Relaxed structures: ScCuGa2

In ScCuGa2, one Cu atom in 8 was replaced by Ag, Pt or Au. All runs used one cell of 32 atoms, in which the atoms and the lattice relaxed.

Ag substituting for Cu in ScCuGa2 (Cmcm), 1 in 8, relaxed in r2SCAN:
{"group": "Fmm2", "cell": {"a": 8.263, "b": 12.786, "c": 19.506}, "sites": [["Ag", "4a", 0, 0, 0.2267], ["Cu", "4a", 0, 0, 0.7283], ["Cu", "8b", 0.25, 0.25, 0.2726], ["Cu", "8c", 0, 0.2473, 0.0225], ["Cu", "8d", 0.2498, 0, 0.4774], ["Ga", "8c", 0, 0.1001, 0.9379], ["Ga", "8c", 0, 0.1003, 0.4415], ["Ga", "8c", 0, 0.1496, 0.8101], ["Ga", "8c", 0, 0.1529, 0.3157], ["Ga", "16e", 0.2377, 0.1021, 0.6876], ["Ga", "16e", 0.2487, 0.1501, 0.5602], ["Sc", "4a", 0, 0, 0.0798], ["Sc", "4a", 0, 0, 0.5838], ["Sc", "8b", 0.25, 0.25, 0.4164], ["Sc", "8c", 0, 0.2439, 0.1663], ["Sc", "8d", 0.2474, 0, 0.8349]]}

Ag substituting for Cu in ScCuGa2 (Cmcm), 1 in 8, relaxed in PBEsol:
{"group": "Fmm2", "cell": {"a": 8.211, "b": 12.709, "c": 19.386}, "sites": [["Ag", "4a", 0, 0, 0.2262], ["Cu", "4a", 0, 0, 0.7279], ["Cu", "8b", 0.25, 0.25, 0.2731], ["Cu", "8c", 0, 0.2475, 0.0229], ["Cu", "8d", 0.2499, 0, 0.477], ["Ga", "8c", 0, 0.1006, 0.938], ["Ga", "8c", 0, 0.1008, 0.4415], ["Ga", "8c", 0, 0.1491, 0.81], ["Ga", "8c", 0, 0.1524, 0.3154], ["Ga", "16e", 0.238, 0.1026, 0.6878], ["Ga", "16e", 0.2488, 0.1496, 0.5601], ["Sc", "4a", 0, 0, 0.0798], ["Sc", "4a", 0, 0, 0.5839], ["Sc", "8b", 0.25, 0.25, 0.4164], ["Sc", "8c", 0, 0.244, 0.1663], ["Sc", "8d", 0.2474, 0, 0.8349]]}

Pt substituting for Cu in ScCuGa2 (Cmcm), 1 in 8, relaxed in r2SCAN:
{"group": "Fmm2", "cell": {"a": 8.247, "b": 12.786, "c": 19.392}, "sites": [["Cu", "4a", 0, 0, 0.7276], ["Cu", "8b", 0.25, 0.25, 0.2727], ["Cu", "8c", 0, 0.2479, 0.0223], ["Cu", "8d", 0.2497, 0, 0.9775], ["Ga", "8c", 0, 0.0999, 0.9384], ["Ga", "8c", 0, 0.1001, 0.4411], ["Ga", "8c", 0, 0.1504, 0.8096], ["Ga", "8c", 0, 0.151, 0.3137], ["Ga", "16e", 0.2434, 0.1016, 0.689], ["Ga", "16e", 0.2488, 0.1502, 0.5598], ["Pt", "4a", 0, 0, 0.2272], ["Sc", "4a", 0, 0, 0.0839], ["Sc", "4a", 0, 0, 0.5841], ["Sc", "8b", 0.25, 0.25, 0.4154], ["Sc", "8c", 0, 0.2466, 0.1662], ["Sc", "8d", 0.2479, 0, 0.8339]]}

Pt substituting for Cu in ScCuGa2 (Cmcm), 1 in 8, relaxed in PBEsol:
{"group": "Fmm2", "cell": {"a": 8.201, "b": 12.7, "c": 19.289}, "sites": [["Cu", "4a", 0, 0, 0.7273], ["Cu", "8b", 0.25, 0.25, 0.2732], ["Cu", "8c", 0, 0.2479, 0.0227], ["Cu", "8d", 0.2497, 0, 0.977], ["Ga", "8c", 0, 0.1004, 0.9385], ["Ga", "8c", 0, 0.1006, 0.4411], ["Ga", "8c", 0, 0.1498, 0.8096], ["Ga", "8c", 0, 0.1507, 0.3137], ["Ga", "16e", 0.2434, 0.1022, 0.689], ["Ga", "16e", 0.2487, 0.1497, 0.5598], ["Pt", "4a", 0, 0, 0.2268], ["Sc", "4a", 0, 0, 0.0836], ["Sc", "4a", 0, 0, 0.5842], ["Sc", "8b", 0.25, 0.25, 0.4156], ["Sc", "8c", 0, 0.2467, 0.1663], ["Sc", "8d", 0.2479, 0, 0.8338]]}

Au substituting for Cu in ScCuGa2 (Cmcm), 1 in 8, relaxed in r2SCAN:
{"group": "Fmm2", "cell": {"a": 8.253, "b": 12.803, "c": 19.488}, "sites": [["Au", "4a", 0, 0, 0.2271], ["Cu", "4a", 0, 0, 0.7282], ["Cu", "8b", 0.25, 0.25, 0.2726], ["Cu", "8c", 0, 0.2479, 0.0223], ["Cu", "8d", 0.2498, 0, 0.9774], ["Ga", "8c", 0, 0.1, 0.4415], ["Ga", "8c", 0, 0.1002, 0.938], ["Ga", "8c", 0, 0.1495, 0.8099], ["Ga", "8c", 0, 0.153, 0.3157], ["Ga", "16e", 0.237, 0.1024, 0.6878], ["Ga", "16e", 0.2492, 0.1501, 0.5599], ["Sc", "4a", 0, 0, 0.0809], ["Sc", "4a", 0, 0, 0.5839], ["Sc", "8b", 0.25, 0.25, 0.416], ["Sc", "8c", 0, 0.2436, 0.1662], ["Sc", "8d", 0.2471, 0, 0.8348]]}

Au substituting for Cu in ScCuGa2 (Cmcm), 1 in 8, relaxed in PBEsol:
{"group": "Fmm2", "cell": {"a": 8.204, "b": 12.724, "c": 19.375}, "sites": [["Au", "4a", 0, 0, 0.2266], ["Cu", "4a", 0, 0, 0.7279], ["Cu", "8b", 0.25, 0.25, 0.2731], ["Cu", "8c", 0, 0.2479, 0.0228], ["Cu", "8d", 0.2497, 0, 0.977], ["Ga", "8c", 0, 0.1005, 0.4416], ["Ga", "8c", 0, 0.1006, 0.9381], ["Ga", "8c", 0, 0.1491, 0.8099], ["Ga", "8c", 0, 0.1527, 0.3156], ["Ga", "16e", 0.237, 0.103, 0.6879], ["Ga", "16e", 0.2491, 0.1496, 0.5598], ["Sc", "4a", 0, 0, 0.0807], ["Sc", "4a", 0, 0, 0.5839], ["Sc", "8b", 0.25, 0.25, 0.416], ["Sc", "8c", 0, 0.2435, 0.1662], ["Sc", "8d", 0.2472, 0, 0.8347]]}
